Relaxed structures: Ga2S3

In Ga2S3, every Ga atom was replaced by Al or In. Each began in the structure of Ga2S3, and the atoms and the lattice relaxed within its symmetry.

Ga2S3 (Cc), relaxed in PBE (our DFT code):
{"group": "Cc", "cell": {"a": 11.436, "b": 6.55, "c": 7.126, "beta": 121.1}, "sites": [["Ga", "4a", 0.297, 0.4352, 0.8803], ["Ga", "4a", 0.4564, 0.0978, 0.3701], ["S", "4a", 0.1598, 0.4141, 0.4968], ["S", "4a", 0.3282, 0.0889, 0.9865], ["S", "4a", 0.4976, 0.4083, 0.5173]]}

Ga2S3 (Cc), relaxed in PBE+D3 (SIESTA):
{"group": "Cc", "cell": {"a": 11.154, "b": 6.423, "c": 7.073, "beta": 120.82}, "sites": [["Ga", "4a", 0.2977, 0.4328, 0.8808], ["Ga", "4a", 0.4566, 0.0972, 0.3721], ["S", "4a", 0.0065, 0.0835, 0.0165], ["S", "4a", 0.159, 0.3971, 0.4943], ["S", "4a", 0.3191, 0.0806, 0.9873]]}

Ga2S3 (Cc), relaxed in PBE+D3(BJ) (CP2K):
{"group": "Cc", "cell": {"a": 11.075, "b": 6.385, "c": 7.037, "beta": 120.98}, "sites": [["Ga", "4a", 0.2975, 0.4325, 0.8805], ["Ga", "4a", 0.4561, 0.0961, 0.3721], ["S", "4a", 0.0066, 0.0844, 0.0166], ["S", "4a", 0.1594, 0.3975, 0.4944], ["S", "4a", 0.3193, 0.081, 0.9874]]}

Al2S3 (Cc), relaxed in PBE (our DFT code):
{"group": "Cc", "cell": {"a": 11.431, "b": 6.54, "c": 7.067, "beta": 121.55}, "sites": [["Al", "4a", 0.2973, 0.4345, 0.8849], ["Al", "4a", 0.4554, 0.0967, 0.3701], ["S", "4a", 0.1605, 0.4244, 0.5007], ["S", "4a", 0.3326, 0.0914, 0.9867], ["S", "4a", 0.4932, 0.4064, 0.5085]]}

Al2S3 (Cc), relaxed in PBE+D3(BJ) (CP2K):
{"group": "Cc", "cell": {"a": 11.028, "b": 6.341, "c": 6.955, "beta": 121.57}, "sites": [["Al", "4a", 0.2986, 0.4305, 0.8882], ["Al", "4a", 0.4554, 0.0965, 0.3734], ["S", "4a", 0.0029, 0.0824, 0.003], ["S", "4a", 0.1599, 0.4062, 0.4988], ["S", "4a", 0.3222, 0.08, 0.9876]]}

In2S3 (Cc), relaxed in PBE (our DFT code):
{"group": "Cc", "cell": {"a": 12.186, "b": 7.047, "c": 7.666, "beta": 121.49}, "sites": [["In", "4a", 0.0443, 0.403, 0.1262], ["In", "4a", 0.2017, 0.0693, 0.6165], ["S", "4a", 0.178, 0.4166, 0.5134], ["S", "4a", 0.3408, 0.0936, 0.0052], ["S", "4a", 0.4962, 0.415, 0.4878]]}

In2S3 (Cc), relaxed in r2SCAN (our DFT code):
{"group": "Cc", "cell": {"a": 11.97, "b": 6.941, "c": 7.595, "beta": 121.63}, "sites": [["In", "4a", 0.0448, 0.4031, 0.1239], ["In", "4a", 0.2012, 0.0719, 0.6134], ["S", "4a", 0.1807, 0.4207, 0.5114], ["S", "4a", 0.3407, 0.0968, 0.0041], ["S", "4a", 0.4936, 0.4208, 0.4962]]}

Al2S3 (Cc), held on the lattice of Ga2S3, relaxed in PBE (our DFT code):
{"group": "Cc", "cell": {"a": 11.438, "b": 6.55, "c": 7.126, "beta": 121.1}, "sites": [["Al", "4a", 0.2966, 0.4349, 0.8835], ["Al", "4a", 0.4552, 0.0965, 0.3693], ["S", "4a", 0.161, 0.426, 0.5027], ["S", "4a", 0.3344, 0.0925, 0.9889], ["S", "4a", 0.4917, 0.4057, 0.5065]]}

Al2S3 (Cc), held on the lattice of Ga2S3, relaxed in r2SCAN (our DFT code):
{"group": "Cc", "cell": {"a": 11.253, "b": 6.458, "c": 7.06, "beta": 121.07}, "sites": [["Al", "4a", 0.2967, 0.4326, 0.8834], ["Al", "4a", 0.4551, 0.0966, 0.3705], ["S", "4a", 0.1611, 0.4225, 0.5023], ["S", "4a", 0.332, 0.0893, 0.9903], ["S", "4a", 0.4941, 0.4093, 0.5045]]}

Al2S3 (Cc), held on the lattice of Ga2S3, relaxed in PBE+D3(BJ) (CP2K):
{"group": "Cc", "cell": {"a": 11.099, "b": 6.376, "c": 7.032, "beta": 120.89}, "sites": [["Al", "4a", 0.2976, 0.4315, 0.8852], ["Al", "4a", 0.4554, 0.0968, 0.3719], ["S", "4a", 0.0001, 0.0845, 0.0031], ["S", "4a", 0.1605, 0.4103, 0.5008], ["S", "4a", 0.3255, 0.0826, 0.99]]}
